Crystal record: CsAg2SbTe4 (I-42m)

This crystal was modelled from KAg2SbTe4 (I-42m; itself made from KAg2SbS4 by substitution) by replacing K by Cs.

The geometry is from PBEsol (VASP, 450 eV cutoff) under symmetry constraints. Single-point runs followed with r2SCAN+D3(BJ) (VASP). Values from the machine-learned potential PET-OMAD-S follow a separate relaxation.

Computing times, on virtual CPUs of a shared server
Method | k-points | One run
PBEsol (VASP) | 8×8×8 | 2.9 min on 2 CPUs
r2SCAN+D3(BJ) (VASP) | 8×8×8 | 5.7 min on 4 CPUs
PET-OMAD-S | n/a | under 1 s on 1 CPU
One run is the wall time to compute the 8-atom cell from scratch, at fixed geometry with those k-points, plus any analysis of its bands, orbitals and charges, which differs between methods.

The density of states is a broadened average over interpolated bands, and can be 20% or more from the value at the Fermi level itself. The orbitals' densities at the program's own Fermi level add up to more than the PBEsol density of states. Two such values in three are over 10% too low, and some by half.

The crystal is tetragonal (I-42m). Its primitive cell in extended XYZ format, in Å:
8
Lattice="-3.7634 3.7634 5.085 3.7634 -3.7634 5.085 3.7634 3.7634 -5.085" pbc="T T T"
Cs 0 0 0
Ag 0 3.763 2.542
Ag 3.763 0 2.542
Sb 0 0 5.085
Te 2.233 2.233 1.706
Te -1.53 1.53 3.379
Te 1.53 -1.53 3.379
Te 1.53 1.53 6.791

At 0 K, PET-OMAD-S finds a vibration that is very soft or unstable.

Formation energy (eV/atom): PBEsol gives −0.147, PET-OMAD-S gives −0.150
Volume per atom (Å³): PBEsol gives 36.01, PET-OMAD-S gives 35.63
Density of states at E_F (states/eV per atom): PBEsol gives 0.10, r2SCAN+D3(BJ) gives 0.04

It has no band gap in PBEsol, and the states at the Fermi level are mainly Te p and Ag d.